Relaxed structures: MnNi2Zn

In MnNi2Zn, one Ni atom in 16 was replaced by Co or Au. All runs used one cell of 32 atoms, in which the atoms and the lattice relaxed.

MnNi2Zn (Fm-3m), spin-polarized, relaxed in PBEsol:
{"group": "Fm-3m", "cell": {"a": 5.687}, "sites": [["Mn", "4a", 0, 0, 0], ["Ni", "8c", 0.25, 0.25, 0.25], ["Zn", "4b", 0, 0, 0.5]]}

Co substituting for Ni in MnNi2Zn (Fm-3m), 1 in 16, spin-polarized, relaxed in PBEsol:
{"group": "F-43m", "cell": {"a": 11.368}, "sites": [["Co", "4a", 0, 0, 0], ["Mn", "16e", 0.1243, 0.1243, 0.1243], ["Mn", "16e", 0.1251, 0.1251, 0.6251], ["Ni", "4b", 0, 0, 0.5], ["Ni", "4c", 0.25, 0.25, 0.25], ["Ni", "4d", 0.25, 0.25, 0.75], ["Ni", "24f", 0, 0, 0.25], ["Ni", "24g", 0.0002, 0.25, 0.25], ["Zn", "16e", 0.125, 0.125, 0.875], ["Zn", "16e", 0.1252, 0.1252, 0.3748]]}

Co substituting for Ni in MnNi2Zn (Fm-3m), 1 in 16, spin-polarized, relaxed in r2SCAN:
{"group": "F-43m", "cell": {"a": 11.492}, "sites": [["Co", "4a", 0, 0, 0], ["Mn", "16e", 0.1243, 0.1243, 0.1243], ["Mn", "16e", 0.1248, 0.1248, 0.6248], ["Ni", "4b", 0, 0, 0.5], ["Ni", "4c", 0.25, 0.25, 0.25], ["Ni", "4d", 0.25, 0.25, 0.75], ["Ni", "24f", 0, 0, 0.2506], ["Ni", "24g", 0, 0.25, 0.75], ["Zn", "16e", 0.1246, 0.1246, 0.8754], ["Zn", "16e", 0.125, 0.125, 0.375]]}

Au substituting for Ni in MnNi2Zn (Fm-3m), 1 in 16, spin-polarized, relaxed in PBEsol:
{"group": "F-43m", "cell": {"a": 11.46}, "sites": [["Au", "4a", 0, 0, 0], ["Mn", "16e", 0.1245, 0.1245, 0.6245], ["Mn", "16e", 0.1296, 0.1296, 0.1296], ["Ni", "4b", 0, 0, 0.5], ["Ni", "4c", 0.25, 0.25, 0.25], ["Ni", "4d", 0.25, 0.25, 0.75], ["Ni", "24f", 0, 0, 0.2504], ["Ni", "24g", 0.0001, 0.25, 0.25], ["Zn", "16e", 0.1244, 0.1244, 0.3756], ["Zn", "16e", 0.1292, 0.1292, 0.8708]]}

Au substituting for Ni in MnNi2Zn (Fm-3m), 1 in 16, spin-polarized, relaxed in r2SCAN:
{"group": "F-43m", "cell": {"a": 11.594}, "sites": [["Au", "4a", 0, 0, 0], ["Mn", "16e", 0.1245, 0.1245, 0.6245], ["Mn", "16e", 0.1294, 0.1294, 0.1294], ["Ni", "4b", 0, 0, 0.5], ["Ni", "4c", 0.25, 0.25, 0.25], ["Ni", "4d", 0.25, 0.25, 0.75], ["Ni", "24f", 0, 0, 0.2503], ["Ni", "24g", 0, 0.25, 0.25], ["Zn", "16e", 0.1244, 0.1244, 0.3756], ["Zn", "16e", 0.1291, 0.1291, 0.8709]]}
